NaLiBi2Te4 (I-4m2)

This crystal was built from NaBiS2 (P4/mmm) by replacing S by Te, then relaxing it anew from a structure of space group I41/amd, then making a 1 + 1 superlattice of Na and Li (001) planes.

VASP relaxed the cell in r2SCAN, with PBE PAW potentials (Li_sv, Na_pv, Te, Bi_d), a 520 eV cutoff, Gaussian smearing of 0.02 eV. That geometry also served for the hybrid HSE06@PBE (GPAW). A copy was also relaxed with PBEsol (VASP).

Computing times, on virtual CPUs of a shared server
Method | k-points | One run
r2SCAN (VASP) | 5×5×5 | not given
r2SCAN (GPAW) | 5×5×5 | 3.5 min on 6 CPUs
PBEsol (VASP) | 5×5×5 | not given
r2SCAN+rVV10 (VASP) | 5×5×5 | not given
HSE06@PBE (GPAW) | 3×3×3 | 1.8 min on 2 CPUs
One run is the wall time to compute the 8-atom cell from scratch, at fixed geometry with those k-points, plus any analysis of its bands, orbitals and charges, which differs between methods.

A machine-learned potential finds that this structure, once disturbed, distorts and gains at least 10 meV per atom. Spin-orbit coupling is left out of the properties listed below, though the crystal holds Bi and Te.

The crystal is tetragonal (I-4m2). Its primitive cell in JSON:
{"lattice_angstrom": [[6.2406, 0.0, 0.0], [0.0, 6.2406, 0.0], [-3.1203, 3.1203, 6.4281]], "species": ["Li", "Na", "Te", "Te", "Te", "Te", "Bi", "Bi"], "fractional": [[0.0, 0.0, 0.0], [0.25, 0.25, 0.5], [0.9941, 0.5059, 0.9881], [0.5059, 0.9941, 0.0119], [0.7472, 0.2528, 0.4944], [0.2528, 0.7472, 0.5056], [0.75, 0.75, 0.5], [0.5, 0.5, 0.0]]}

Property | r2SCAN | HSE06@PBE | PBEsol
Band gap (eV) | 0.56 | 0.78 | 0.35
Formation energy (eV/atom) | −0.586 | n/a | −0.478
Volume per atom (Å³) | 31.29 | n/a | 30.23
Harmonic-mean electron mass (m_e) | 0.067 | n/a | 0.057

In r2SCAN the gap is nearly direct in this ordered cell; the valence edge is mainly Te p; the conduction edge is mainly Bi p.

At 0 K, the machine-learned potential PET-OMat-S finds it unstable, with imaginary vibration at the zone centre (down to 59i cm⁻¹).